Relaxed structures: PdAg3

In PdAg3, every Pd atom was replaced by Ni, Ir or Pt. Each began in the structure of PdAg3, and the atoms and the lattice relaxed within its symmetry.

IrAg3 (Pnnm), spin-polarized, relaxed in PBE (VASP):
{"group": "Pnnm", "cell": {"a": 5.086, "b": 9.571, "c": 2.753}, "sites": [["Ag", "2a", 0, 0, 0], ["Ag", "4g", 0.1793, 0.2543, 0.5], ["Ir", "2c", 0, 0.5, 0]]}

NiAg3 (Pnnm), held on the lattice of PdAg3, relaxed in PBE (VASP):
{"group": "Pnnm", "cell": {"a": 4.976, "b": 9.46, "c": 2.907}, "sites": [["Ag", "2a", 0, 0, 0], ["Ag", "4g", 0.1363, 0.2622, 0.5], ["Ni", "2c", 0, 0.5, 0]]}
